Relaxed structures: NbPt3

Biaxial strain was applied to NbPt3 in the (010) plane. Positive strain is tensile. The atoms and the rest of the lattice relaxed, so that the only stress is the imposed one.

NbPt3 (P21/m), relaxed in r2SCAN (VASP):
{"group": "P2_1/m", "cell": {"a": 4.898, "b": 5.571, "c": 9.347, "beta": 100.64}, "sites": [["Nb", "2e", 0.1201, 0.25, 0.3779], ["Nb", "2e", 0.2871, 0.25, 0.8726], ["Pt", "2e", 0.1083, 0.75, 0.3753], ["Pt", "2e", 0.2922, 0.75, 0.8717], ["Pt", "4f", 0.2085, 0.0016, 0.1226], ["Pt", "4f", 0.3806, 0.501, 0.6259]]}

NbPt3 (P21/m), -1.2% biaxial strain in the (010) plane, relaxed in r2SCAN (VASP):
{"group": "P2_1/m", "cell": {"a": 4.839, "b": 5.629, "c": 9.235, "beta": 100.64}, "sites": [["Nb", "2e", 0.1221, 0.25, 0.3777], ["Nb", "2e", 0.2869, 0.25, 0.8728], ["Pt", "2e", 0.1111, 0.75, 0.3754], ["Pt", "2e", 0.2911, 0.75, 0.872], ["Pt", "4f", 0.2092, 0.0019, 0.1229], ["Pt", "4f", 0.3786, 0.5015, 0.6257]]}

NbPt3 (P21/m), -1.2% biaxial strain in the (010) plane, relaxed in PBEsol (VASP):
{"group": "P2_1/m", "cell": {"a": 4.809, "b": 5.594, "c": 9.168, "beta": 100.67}, "sites": [["Nb", "2e", 0.1223, 0.25, 0.3774], ["Nb", "2e", 0.2872, 0.25, 0.873], ["Pt", "2e", 0.1129, 0.75, 0.3758], ["Pt", "2e", 0.2912, 0.75, 0.8722], ["Pt", "4f", 0.209, 0.0018, 0.1232], ["Pt", "4f", 0.3783, 0.5014, 0.6258]]}

NbPt3 (P21/m), -2.4% biaxial strain in the (010) plane, relaxed in r2SCAN (VASP):
{"group": "P2_1/m", "cell": {"a": 4.78, "b": 5.701, "c": 9.123, "beta": 100.64}, "sites": [["Nb", "2e", 0.1247, 0.25, 0.3777], ["Nb", "2e", 0.2865, 0.25, 0.873], ["Pt", "2e", 0.1145, 0.75, 0.3754], ["Pt", "2e", 0.2899, 0.75, 0.8723], ["Pt", "4f", 0.21, 0.0021, 0.1231], ["Pt", "4f", 0.3759, 0.5022, 0.6255]]}

NbPt3 (P21/m), -2.4% biaxial strain in the (010) plane, relaxed in PBEsol (VASP):
{"group": "P2_1/m", "cell": {"a": 4.751, "b": 5.664, "c": 9.056, "beta": 100.67}, "sites": [["Nb", "2e", 0.125, 0.25, 0.3774], ["Nb", "2e", 0.2868, 0.25, 0.8731], ["Pt", "2e", 0.1163, 0.75, 0.3757], ["Pt", "2e", 0.29, 0.75, 0.8725], ["Pt", "4f", 0.2099, 0.002, 0.1234], ["Pt", "4f", 0.3756, 0.502, 0.6256]]}

NbPt3 (P21/m), -3.6% biaxial strain in the (010) plane, relaxed in r2SCAN (VASP):
{"group": "P2_1/m", "cell": {"a": 4.721, "b": 5.796, "c": 9.011, "beta": 100.64}, "sites": [["Nb", "2e", 0.1286, 0.25, 0.3777], ["Nb", "2e", 0.2857, 0.25, 0.873], ["Pt", "2e", 0.1189, 0.75, 0.3753], ["Pt", "2e", 0.2881, 0.75, 0.8726], ["Pt", "4f", 0.2113, 0.0025, 0.1234], ["Pt", "4f", 0.372, 0.5029, 0.6253]]}

NbPt3 (P21/m), -3.6% biaxial strain in the (010) plane, relaxed in PBEsol (VASP):
{"group": "P2_1/m", "cell": {"a": 4.693, "b": 5.756, "c": 8.945, "beta": 100.67}, "sites": [["Nb", "2e", 0.1287, 0.25, 0.3775], ["Nb", "2e", 0.2859, 0.25, 0.8731], ["Pt", "2e", 0.1207, 0.75, 0.3756], ["Pt", "2e", 0.2882, 0.75, 0.8728], ["Pt", "4f", 0.2111, 0.0024, 0.1237], ["Pt", "4f", 0.3718, 0.5028, 0.6253]]}

NbPt3 (P21/m), -3.6% biaxial strain in the (010) plane, other dimensions held, relaxed in r2SCAN (VASP):
{"group": "P2_1/m", "cell": {"a": 4.721, "b": 5.572, "c": 9.011, "beta": 100.64}, "sites": [["Nb", "2e", 0.124, 0.25, 0.3773], ["Nb", "2e", 0.2875, 0.25, 0.8733], ["Pt", "2e", 0.1156, 0.75, 0.3755], ["Pt", "2e", 0.2906, 0.75, 0.8726], ["Pt", "4f", 0.2095, 0.0018, 0.1234], ["Pt", "4f", 0.3766, 0.5016, 0.6256]]}

NbPt3 (P21/m), -3.6% biaxial strain in the (010) plane, other dimensions held, relaxed in PBEsol (VASP):
{"group": "P2_1/m", "cell": {"a": 4.693, "b": 5.537, "c": 8.945, "beta": 100.67}, "sites": [["Nb", "2e", 0.1242, 0.25, 0.3771], ["Nb", "2e", 0.2877, 0.25, 0.8734], ["Pt", "2e", 0.1169, 0.75, 0.3757], ["Pt", "2e", 0.2906, 0.75, 0.8728], ["Pt", "4f", 0.2094, 0.0017, 0.1237], ["Pt", "4f", 0.3764, 0.5015, 0.6256]]}
